Mn3Co3AsSb2 (P-62m)

Mn3Co3AsSb2 was derived from Mn3Ni3AsP2 (P-62m; itself made from MnNiP by substitution) by replacing Ni by Co, then replacing P by Sb.

Our DFT code relaxed the cell in PBE, with our DFT code's soft PAW datasets, plane waves to 420 eV, Gaussian smearing of 0.1 eV. That geometry also served for LDA (VASP). A copy was also relaxed with the machine-learned potential MACE-MPA-0.

Computing times, on virtual CPUs of a shared Intel Xeon (Granite Rapids) server
Method | k-points | One run
PBE (our DFT code) | 7×7×9 | 2.5 min on 4 CPUs
LDA (VASP) | 7×7×9 | not given
MACE-MPA-0 | n/a | under 1 s on 1 CPU
One run is the wall time to compute the 9-atom cell from scratch, at fixed geometry with those k-points, plus any analysis of its bands, orbitals and charges, which differs between methods.

The density of states is a broadened average over interpolated bands, and can be 20% or more from the value at the Fermi level itself. The formation energy's elemental references include antiferromagnetic fcc Mn. Bulk Mn3Co3AsSb2 was computed with parallel spins. At its relaxed geometry under PBE, the lower of two antiparallel starts ends within 15 meV per magnetic atom, so the true order is left open.

The crystal is hexagonal (P-62m). Its primitive cell in POSCAR format:
Mn3Co3AsSb2
1.0
5.5582 3.209 0
-5.5582 3.209 0
0 0 3.6701
Sb Mn Co As
2 3 3 1
Direct
0.3333 0.6667 0.5
0.6667 0.3333 0.5
0.6089 0 0
0 0.6089 0
0.3911 0.3911 0
0.2391 0 0.5
0 0.2391 0.5
0.7609 0.7609 0.5
0 0 0

At 0 K, MACE-MPA-0 finds no imaginary vibration in a supercell of 72 atoms.

Property | Method and value
Formation energy (eV/atom) | PBE gives −0.014, MACE-MPA-0 gives −0.080
Spin moment per atom (μB) | PBE gives 1.06, LDA gives 1.05
Volume per atom (Å³) | PBE gives 14.55, MACE-MPA-0 gives 14.72
Bulk modulus (GPa) | MACE-MPA-0 gives 111
Density of states within 0.4 eV of E_F (states/eV per atom) | PBE gives 0.78, LDA gives 0.88

It has no band gap in PBE, and the states at the Fermi level are mainly Co d and Mn d.